Relaxed structures: ZrTa2HfN2

One point defect at a time was put into ZrTa2HfN2: Ta-on-Hf antisite; Hf interstitial. The perfect cell has 24 atoms. Its lattice was held, and the atoms relaxed.

ZrTa2HfN2 (P4mm), relaxed in PBEsol:
{"group": "P4mm", "cell": {"a": 3.087, "c": 9.005}, "sites": [["Hf", "1a", 0, 0, 0.875], ["N", "1a", 0, 0, 0.6297], ["N", "1b", 0.5, 0.5, 0.3714], ["Ta", "1a", 0, 0, 0.3889], ["Ta", "1b", 0.5, 0.5, 0.6138], ["Zr", "1b", 0.5, 0.5, 0.1212]]}

A neutral Ta-on-Hf antisite in ZrTa2HfN2 (P4mm), 24-atom cell, relaxed in PBEsol:
{"group": "I4mm", "cell": {"a": 6.174, "c": 18.009}, "sites": [["Hf", "2a", 0, 0, 0.5625], ["Hf", "4b", 0, 0.5, 0.0637], ["N", "2a", 0, 0, 0.1827], ["N", "2a", 0, 0, 0.6847], ["N", "4b", 0, 0.5, 0.1853], ["N", "8c", 0.2499, 0.2499, 0.8144], ["Ta", "2a", 0, 0, 0.0643], ["Ta", "2a", 0, 0, 0.3051], ["Ta", "2a", 0, 0, 0.8051], ["Ta", "4b", 0, 0.5, 0.3055], ["Ta", "8c", 0.2495, 0.2495, 0.1927], ["Zr", "8c", 0.2478, 0.2478, 0.9396]]}

A neutral Hf interstitial in ZrTa2HfN2 (P4mm), 24-atom cell, relaxed in PBEsol:
25
Lattice="0 6.1738 0 -6.1738 0 0 3.0869 3.0869 9.0046" pbc="T T T"
Hf -3.225 6.312 1.045
Hf -3.003 3.233 1.083
Hf -0.146 6.09 1.083
Hf 0.34 2.747 1.371
Ta -1.617 1.571 3.285
N -3.103 3.134 3.282
N -0.07 3.157 3.344
Ta -4.658 4.704 3.285
Ta -1.667 4.754 3.253
N -0.048 6.189 3.282
Ta -4.639 1.552 3.365
N -3.166 6.253 3.36
Ta -3.219 3.251 5.409
Hf -0.209 3.296 5.385
N -1.741 4.828 5.441
N 1.407 4.832 5.437
Ta -0.164 6.306 5.409
N -1.745 7.853 5.437
N 1.373 7.887 5.432
Ta -3.237 6.324 5.606
Ta 1.023 8.237 7.441
Zr -1.642 4.729 7.718
Zr 1.36 4.681 7.673
Zr -1.594 7.901 7.673
Zr 2.52 6.741 8.456
